Crystal record: TiCu2Sn (I4/mmm)

TiCu2Sn was derived from TiPd2Sn (I4/mmm) by replacing Pd by Cu.

How was it computed?
PBEsol: plane-wave DFT (our DFT code), gave the structure

Computing times, on virtual CPUs of a shared AMD EPYC server
Method | k-points | One run
PBEsol (our DFT code) | 12×12×12 | 30 s on 1 CPU
HISS (our DFT code) | 10×10×10 | 51 s on 6 CPUs
HSE06 (our DFT code) | 10×10×10 | 42 s on 6 CPUs
One run is the wall time to compute the 4-atom cell from scratch, at fixed geometry with those k-points, plus any analysis of its bands, orbitals and charges, which differs between methods.

The plasma energy is the unscreened one, from the bands' slopes on the Fermi surface, which was sampled on a fine grid of its own, and not on the k-mesh. It is not the plasmon's energy, which is shifted by transitions between bands. Among metals that have been measured, Drude fits to optical data mostly come within 10% of such values for simple and noble metals. They are up to about 40% lower for transition metals and their compounds, and lower still for strongly correlated ones. The mean over directions is a root mean square. The product ρλ of resistivity and mean free path follows from the Fermi surface alone, which was sampled on a fine grid of its own, and not on the k-mesh. It assumes one mean free path λ for all electrons, and gives neither ρ nor λ by itself. The smaller it is, the less resistivity a thin film's or wire's surfaces add. As a guide to real films it is rough: among metals that have been measured, fits to resistivity against thickness match it for some, and are larger for most, at times tenfold. The mean over directions is a harmonic one.

Where are the atoms?
The crystal is tetragonal (I4/mmm). Its primitive cell in POSCAR format:
TiCu2Sn
1.0
-2.0357 2.0357 3.6145
2.0357 -2.0357 3.6145
2.0357 2.0357 -3.6145
Ti Cu Sn
1 2 1
Direct
0 0 0
0.75 0.25 0.5
0.25 0.75 0.5
0.5 0.5 0

What is known of its stability?
At 0 K, PBEsol finds no imaginary vibration at the zone centre.

What does the calculation predict?
Formation energy (eV/atom): PBEsol gives −0.097
Volume per atom (Å³): PBEsol gives 14.98
Drude plasma energy (mean over directions), in eV: PBEsol gives 4.46
Resistivity times mean free path, ρλ (mean over directions), in 10⁻¹⁶ Ω m²: PBEsol gives 10.6

It has no band gap in PBEsol, and the states at the Fermi level are mainly Ti d. It has none in HISS or HSE06 either. AM05 in the program VASP has no result, as it relaxes the crystal to another structure. r2SCAN in our DFT code has no result, as it relaxes the crystal to another structure.